Relaxed structures: TaNb3N4

In TaNb3N4, one Nb atom in 9 was replaced by Sn or Hf. All runs used one cell of 24 atoms, in which the atoms and the lattice relaxed.

Sn substituting for Nb in TaNb3N4 (P-6m2), 1 in 9, relaxed in PBEsol (VASP):
24
Lattice="-2.8939 -5.8831 0.0028 -2.8939 2.9391 5.0963 -2.8943 2.9442 -5.0994" pbc="T T T"
N -5.917 -1.477 -2.46
N -2.893 1.485 -2.544
Ta -4.35 -2.928 -1.711
Nb -7.245 0.005 -1.678
Nb -4.331 -0.012 -1.71
Nb -1.447 -0.007 -1.691
Ta -4.341 2.947 -1.698
N -3.023 -2.872 -0.056
N -5.66 3.014 -0.052
N -5.787 -2.941 -0.019
N -5.656 -0.064 -0.042
N -0.133 -0.068 -0.035
N -2.894 -0.003 -0.002
Nb -7.225 -1.451 0.842
Nb -4.341 -1.468 0.839
Nb -1.457 -1.486 0.844
Sn -7.235 1.463 0.844
Nb -4.312 1.467 0.846
Nb -1.476 1.467 0.847
N -5.788 -1.452 2.561
N -2.895 -1.46 2.558
N -5.659 1.454 2.637
N -2.895 1.452 2.559
Ta -4.332 -0.006 3.416

Hf substituting for Nb in TaNb3N4 (P-6m2), 1 in 9, relaxed in PBEsol (VASP):
24
Lattice="-2.8615 -5.8821 -0.0003 -2.8615 2.9413 5.0939 -2.8615 2.9408 -5.0936" pbc="T T T"
N -5.74 -1.491 -2.53
N -2.862 1.486 -2.535
Ta -4.292 -2.948 -1.69
Nb -4.293 0.006 -1.684
Nb -1.431 -0.005 -1.691
Ta -4.292 2.946 -1.695
N -2.878 -2.932 -0.019
N -5.704 -0.009 -0.001
N -2.861 0 0
N -0.019 -0.005 -0.008
N -5.706 2.946 -0.025
N -2.862 2.94 -0.017
Nb -4.292 -1.467 0.841
Nb -1.43 -1.456 0.848
Hf -7.154 1.469 0.848
Nb -4.287 1.467 0.847
Nb -1.436 1.466 0.847
Nb -4.293 4.405 0.848
N -5.723 -1.455 2.555
N -2.861 -1.452 2.554
N -5.706 1.459 2.564
N -2.861 1.455 2.555
Nb -4.291 -2.945 3.39
Ta -4.293 0.004 3.386
